Monoclinic Mg2Hg6SeSTe6 from first principles

This crystal was derived from MgCd3SeTe3 (R3m; itself made from Cd4SeTe3 by substitution) by replacing Cd by Hg, then replacing 50% of the Se by S in an ordered pattern.

Structure relaxed by r2SCAN in the program VASP. Also run on that structure: the hybrid HSE06 (VASP). Relaxed separately: PBEsol (VASP).

Computing times, on virtual CPUs of a shared Intel Xeon server
Method | k-points | One run
r2SCAN (VASP) | 5×3×2 | 6.9 min on 2 CPUs
PBEsol (VASP) | 5×3×2 | 6.7 min on 1 CPU
SCAN (VASP) | 5×3×2 | 24 min on 1 CPU
HSE06 (VASP) | 3×2×1 | 4.2 min on 6 CPUs
HSEsol (VASP) | 3×2×1 | 4.1 min on 6 CPUs
One run is the wall time to compute the 16-atom cell from scratch, at fixed geometry with those k-points, plus any analysis of its bands, orbitals and charges, which differs between methods.

Spin-orbit coupling is left out of the properties listed below, though the crystal holds Hg and Te. The formation energy's elemental references include the S8 molecule.

Property | Method and value
Band gap (eV) | r2SCAN gives 0.04, HSE06 gives 0.41, PBEsol gives 0.00
Formation energy (eV/atom) | r2SCAN gives −0.454, PBEsol gives −0.367
Volume per atom (Å³) | r2SCAN gives 32.74, PBEsol gives 32.03

The r2SCAN gap is so narrow that the bands may be crossed or inverted.

At 0 K, the machine-learned potential MACE-MPA-0 finds no imaginary vibration in a supercell of 64 atoms.

The crystal is monoclinic (Pm). Its primitive cell in extended XYZ format, in Å:
16
Lattice="-2.2642 -3.9216 0 -6.7817 3.9154 0.0045 2.2679 -1.3094 -14.7742" pbc="T T T"
Mg -4.595 2.653 -3.44
Mg -2.176 -1.358 -3.423
S 0.007 -0.004 -2.897
Se -4.519 -0.006 -2.94
Hg -0.005 0.003 -0.27
Hg -4.527 -0.001 -0.253
Hg -6.775 1.297 -7.325
Hg -2.261 1.305 -7.231
Hg -0.012 0.007 -11.151
Hg -4.507 -0.012 -11.143
Te -4.536 2.619 -6.256
Te -2.237 -1.323 -6.234
Te 0.003 -2.616 -10.145
Te -2.258 1.304 -10.086
Te 0.007 -0.004 -13.989
Te -4.521 -0.004 -13.99